Relaxed structures: As4P3I3

In a sheet of As4P3I3, a fraction x of the As atoms was replaced by Sb. Every composition used one cell of 10 atoms with 4 of these sites, and the atoms and the in-plane lattice relaxed.

A sheet of SbAs3P3I3, unstable to distortion according to a learned potential, relaxed in PBE (VASP):
10
Lattice="9.4204 0 0 0 3.679 0 0 0 19.2729" pbc="T T F"
I 0.548 1.839 6.6
P 6.665 0 6.651
As 5.241 1.839 7.332
Sb 8.532 0 8.555
P 3.364 0 9.344
P 6.276 1.839 9.449
As 2.113 1.839 10.333
As 5.29 0 10.722
I 8.503 0 11.824
I 2.948 1.839 12.81

A sheet of Sb2As2P3I3, relaxed in PBE (VASP):
10
Lattice="9.3057 0 0 0 3.9997 0 0 0 19.3249" pbc="T T F"
P 6.406 0 6.532
Sb 4.767 2 7.215
I 0.498 2 7.528
As 7.62 0 8.516
P 3.446 0 9.196
P 6.155 2 9.364
Sb 1.957 2 10.314
As 5.142 0 10.725
I 9.231 0 11.687
I 3.657 2 12.778

A sheet of Sb3AsP3I3, relaxed in PBE (VASP):
10
Lattice="9.5559 0 0 0 4.0444 0 0 0 19.4678" pbc="T T F"
P 6.49 0 6.5
Sb 4.926 2.022 7.296
I 0.564 2.022 7.447
Sb 7.97 0 8.574
P 3.51 0 9.297
P 6.241 2.022 9.5
Sb 2.076 2.022 10.45
As 5.252 0 10.774
I 9.522 0 11.784
I 3.642 2.022 12.885

A sheet of Sb4P3I3, relaxed in PBE (VASP):
10
Lattice="9.5493 0 0 0 4.0921 0 0 0 19.5458" pbc="T T F"
P 6.472 0 6.493
Sb 4.962 2.046 7.34
I 0.662 2.046 7.464
Sb 7.985 0 8.557
P 3.48 0 9.347
P 6.355 2.046 9.51
Sb 2.012 2.046 10.375
Sb 5.312 0 11.05
I 9.415 0 11.745
I 3.503 2.046 12.982
